Relaxed structures: LaYPd5Ga2

In LaYPd5Ga2, one Ga atom in 8 was replaced by Si, Cd or Pb. All runs used one cell of 36 atoms, in which the atoms and the lattice relaxed.

LaYPd5Ga2 (P4/mmm), relaxed in r2SCAN:
{"group": "P4/mmm", "cell": {"a": 4.255, "c": 9.205}, "sites": [["Ga", "2h", 0.5, 0.5, 0.3651], ["La", "1a", 0, 0, 0], ["Pd", "1c", 0.5, 0.5, 0], ["Pd", "4i", 0, 0.5, 0.2298], ["Y", "1b", 0, 0, 0.5]]}

LaYPd5Ga2 (P4/mmm), relaxed in PBEsol:
{"group": "P4/mmm", "cell": {"a": 4.198, "c": 9.184}, "sites": [["Ga", "2h", 0.5, 0.5, 0.3664], ["La", "1a", 0, 0, 0], ["Pd", "1c", 0.5, 0.5, 0], ["Pd", "4i", 0, 0.5, 0.2277], ["Y", "1b", 0, 0, 0.5]]}

LaYPd5Ga2 (P4/mmm), relaxed in HSE06:
{"group": "P4/mmm", "cell": {"a": 4.264, "c": 9.214}, "sites": [["Ga", "2h", 0.5, 0.5, 0.3636], ["La", "1a", 0, 0, 0], ["Pd", "1c", 0.5, 0.5, 0], ["Pd", "4i", 0, 0.5, 0.2291], ["Y", "1b", 0, 0, 0.5]]}

LaYPd5Ga2 (P4/mmm), relaxed in HSE12:
{"group": "P4/mmm", "cell": {"a": 4.265, "c": 9.203}, "sites": [["Ga", "2h", 0.5, 0.5, 0.3631], ["La", "1a", 0, 0, 0], ["Pd", "1c", 0.5, 0.5, 0], ["Pd", "4i", 0, 0.5, 0.2292], ["Y", "1b", 0, 0, 0.5]]}

Si substituting for Ga in LaYPd5Ga2 (P4/mmm), 1 in 8, relaxed in r2SCAN:
{"group": "I4mm", "cell": {"a": 8.504, "c": 18.352}, "sites": [["Ga", "2a", 0, 0, 0.0682], ["Ga", "2a", 0, 0, 0.5635], ["Ga", "2a", 0, 0, 0.9332], ["Ga", "4b", 0, 0.5, 0.067], ["Ga", "4b", 0, 0.5, 0.4318], ["La", "8c", 0.2495, 0.2495, 0.7499], ["Pd", "2a", 0, 0, 0.2491], ["Pd", "2a", 0, 0, 0.7499], ["Pd", "4b", 0, 0.5, 0.2511], ["Pd", "8d", 0, 0.2447, 0.3668], ["Pd", "8d", 0, 0.2485, 0.6342], ["Pd", "8d", 0, 0.2495, 0.865], ["Pd", "8d", 0, 0.2506, 0.1356], ["Si", "2a", 0, 0, 0.4305], ["Y", "8c", 0.2481, 0.2481, 0.4999]]}

Si substituting for Ga in LaYPd5Ga2 (P4/mmm), 1 in 8, relaxed in PBEsol:
{"group": "I4mm", "cell": {"a": 8.391, "c": 18.304}, "sites": [["Ga", "2a", 0, 0, 0.0672], ["Ga", "2a", 0, 0, 0.5626], ["Ga", "2a", 0, 0, 0.9336], ["Ga", "4b", 0, 0.5, 0.0668], ["Ga", "4b", 0, 0.5, 0.4328], ["La", "8c", 0.2495, 0.2495, 0.75], ["Pd", "2a", 0, 0, 0.2495], ["Pd", "2a", 0, 0, 0.75], ["Pd", "4b", 0, 0.5, 0.2507], ["Pd", "8d", 0, 0.2456, 0.3657], ["Pd", "8d", 0, 0.2482, 0.6353], ["Pd", "8d", 0, 0.2498, 0.8639], ["Pd", "8d", 0, 0.2503, 0.1367], ["Si", "2a", 0, 0, 0.4303], ["Y", "8c", 0.2484, 0.2484, 0.5]]}

Si substituting for Ga in LaYPd5Ga2 (P4/mmm), 1 in 8, relaxed in HSE06:
{"group": "I4mm", "cell": {"a": 8.52, "c": 18.37}, "sites": [["Ga", "2a", 0, 0, 0.0695], ["Ga", "2a", 0, 0, 0.5645], ["Ga", "2a", 0, 0, 0.933], ["Ga", "4b", 0, 0.5, 0.0673], ["Ga", "4b", 0, 0.5, 0.4305], ["La", "8c", 0.2495, 0.2495, 0.7499], ["Pd", "2a", 0, 0, 0.249], ["Pd", "2a", 0, 0, 0.7498], ["Pd", "4b", 0, 0.5, 0.2515], ["Pd", "8d", 0, 0.2438, 0.3665], ["Pd", "8d", 0, 0.2489, 0.8647], ["Pd", "8d", 0, 0.249, 0.6345], ["Pd", "8d", 0, 0.2511, 0.1361], ["Si", "2a", 0, 0, 0.4303], ["Y", "8c", 0.247, 0.247, 0.4995]]}

Cd substituting for Ga in LaYPd5Ga2 (P4/mmm), 1 in 8, relaxed in r2SCAN:
{"group": "I4mm", "cell": {"a": 8.542, "c": 18.476}, "sites": [["Cd", "2a", 0, 0, 0.4388], ["Ga", "2a", 0, 0, 0.0679], ["Ga", "2a", 0, 0, 0.5765], ["Ga", "2a", 0, 0, 0.9324], ["Ga", "4b", 0, 0.5, 0.0662], ["Ga", "4b", 0, 0.5, 0.4324], ["La", "8c", 0.2499, 0.2499, 0.2499], ["Pd", "2a", 0, 0, 0.25], ["Pd", "2a", 0, 0, 0.7492], ["Pd", "4b", 0, 0.5, 0.2487], ["Pd", "8d", 0, 0.2495, 0.8652], ["Pd", "8d", 0, 0.2507, 0.1344], ["Pd", "8d", 0, 0.2548, 0.6363], ["Pd", "8d", 0, 0.2572, 0.3606], ["Y", "8c", 0.2456, 0.2456, 0.0013]]}

Cd substituting for Ga in LaYPd5Ga2 (P4/mmm), 1 in 8, relaxed in PBEsol:
{"group": "I4mm", "cell": {"a": 8.414, "c": 18.473}, "sites": [["Cd", "2a", 0, 0, 0.4405], ["Ga", "2a", 0, 0, 0.0673], ["Ga", "2a", 0, 0, 0.5761], ["Ga", "2a", 0, 0, 0.9332], ["Ga", "4b", 0, 0.5, 0.0653], ["Ga", "4b", 0, 0.5, 0.4325], ["La", "8c", 0.2498, 0.2498, 0.2499], ["Pd", "2a", 0, 0, 0.2495], ["Pd", "2a", 0, 0, 0.7493], ["Pd", "4b", 0, 0.5, 0.2492], ["Pd", "8d", 0, 0.2493, 0.864], ["Pd", "8d", 0, 0.2508, 0.1355], ["Pd", "8d", 0, 0.2551, 0.6374], ["Pd", "8d", 0, 0.2555, 0.3599], ["Y", "8c", 0.2461, 0.2461, 0.0009]]}

Cd substituting for Ga in LaYPd5Ga2 (P4/mmm), 1 in 8, relaxed in HSE06:
{"group": "I4mm", "cell": {"a": 8.565, "c": 18.482}, "sites": [["Cd", "2a", 0, 0, 0.4396], ["Ga", "2a", 0, 0, 0.0689], ["Ga", "2a", 0, 0, 0.5782], ["Ga", "2a", 0, 0, 0.9315], ["Ga", "4b", 0, 0.5, 0.0665], ["Ga", "4b", 0, 0.5, 0.4313], ["La", "8c", 0.2497, 0.2497, 0.2499], ["Pd", "2a", 0, 0, 0.2496], ["Pd", "2a", 0, 0, 0.7488], ["Pd", "4b", 0, 0.5, 0.2489], ["Pd", "8d", 0, 0.2494, 0.8647], ["Pd", "8d", 0, 0.251, 0.1346], ["Pd", "8d", 0, 0.2553, 0.6367], ["Pd", "8d", 0, 0.2562, 0.3604], ["Y", "8c", 0.2446, 0.2446, 0.0012]]}

Pb substituting for Ga in LaYPd5Ga2 (P4/mmm), 1 in 8, relaxed in r2SCAN:
{"group": "I4mm", "cell": {"a": 8.589, "c": 18.43}, "sites": [["Ga", "2a", 0, 0, 0.0716], ["Ga", "2a", 0, 0, 0.5914], ["Ga", "2a", 0, 0, 0.9338], ["Ga", "4b", 0, 0.5, 0.0611], ["Ga", "4b", 0, 0.5, 0.4279], ["La", "8c", 0.2496, 0.2496, 0.7493], ["Pb", "2a", 0, 0, 0.4439], ["Pd", "2a", 0, 0, 0.245], ["Pd", "2a", 0, 0, 0.7474], ["Pd", "4b", 0, 0.5, 0.251], ["Pd", "8d", 0, 0.2465, 0.8647], ["Pd", "8d", 0, 0.2542, 0.3593], ["Pd", "8d", 0, 0.2544, 0.1341], ["Pd", "8d", 0, 0.2641, 0.6362], ["Y", "8c", 0.2424, 0.2424, 0.0031]]}

Pb substituting for Ga in LaYPd5Ga2 (P4/mmm), 1 in 8, relaxed in PBEsol:
{"group": "I4mm", "cell": {"a": 8.467, "c": 18.409}, "sites": [["Ga", "2a", 0, 0, 0.0702], ["Ga", "2a", 0, 0, 0.5878], ["Ga", "2a", 0, 0, 0.9338], ["Ga", "4b", 0, 0.5, 0.0616], ["Ga", "4b", 0, 0.5, 0.4293], ["La", "8c", 0.2495, 0.2495, 0.7494], ["Pb", "2a", 0, 0, 0.4431], ["Pd", "2a", 0, 0, 0.2458], ["Pd", "2a", 0, 0, 0.7475], ["Pd", "4b", 0, 0.5, 0.2504], ["Pd", "8d", 0, 0.247, 0.8635], ["Pd", "8d", 0, 0.2534, 0.1353], ["Pd", "8d", 0, 0.2547, 0.3584], ["Pd", "8d", 0, 0.2627, 0.6373], ["Y", "8c", 0.2424, 0.2424, 0.0034]]}

Pb substituting for Ga in LaYPd5Ga2 (P4/mmm), 1 in 8, relaxed in HSE06:
{"group": "I4mm", "cell": {"a": 8.601, "c": 18.464}, "sites": [["Ga", "2a", 0, 0, 0.0724], ["Ga", "2a", 0, 0, 0.5902], ["Ga", "2a", 0, 0, 0.9328], ["Ga", "4b", 0, 0.5, 0.0622], ["Ga", "4b", 0, 0.5, 0.4276], ["La", "8c", 0.2496, 0.2496, 0.7493], ["Pb", "2a", 0, 0, 0.4425], ["Pd", "2a", 0, 0, 0.2451], ["Pd", "2a", 0, 0, 0.7472], ["Pd", "4b", 0, 0.5, 0.2509], ["Pd", "8d", 0, 0.2469, 0.8643], ["Pd", "8d", 0, 0.2544, 0.3591], ["Pd", "8d", 0, 0.2544, 0.1347], ["Pd", "8d", 0, 0.2628, 0.6364], ["Y", "8c", 0.243, 0.243, 0.0034]]}

Pb substituting for Ga in LaYPd5Ga2 (P4/mmm), 1 in 8, relaxed in HSE12:
{"group": "I4mm", "cell": {"a": 8.599, "c": 18.447}, "sites": [["Ga", "2a", 0, 0, 0.0725], ["Ga", "2a", 0, 0, 0.59], ["Ga", "2a", 0, 0, 0.9326], ["Ga", "4b", 0, 0.5, 0.0625], ["Ga", "4b", 0, 0.5, 0.4277], ["La", "8c", 0.2496, 0.2496, 0.7493], ["Pb", "2a", 0, 0, 0.4421], ["Pd", "2a", 0, 0, 0.2451], ["Pd", "2a", 0, 0, 0.7471], ["Pd", "4b", 0, 0.5, 0.2508], ["Pd", "8d", 0, 0.247, 0.8644], ["Pd", "8d", 0, 0.2544, 0.1348], ["Pd", "8d", 0, 0.2546, 0.3591], ["Pd", "8d", 0, 0.2626, 0.6362], ["Y", "8c", 0.2432, 0.2432, 0.0034]]}
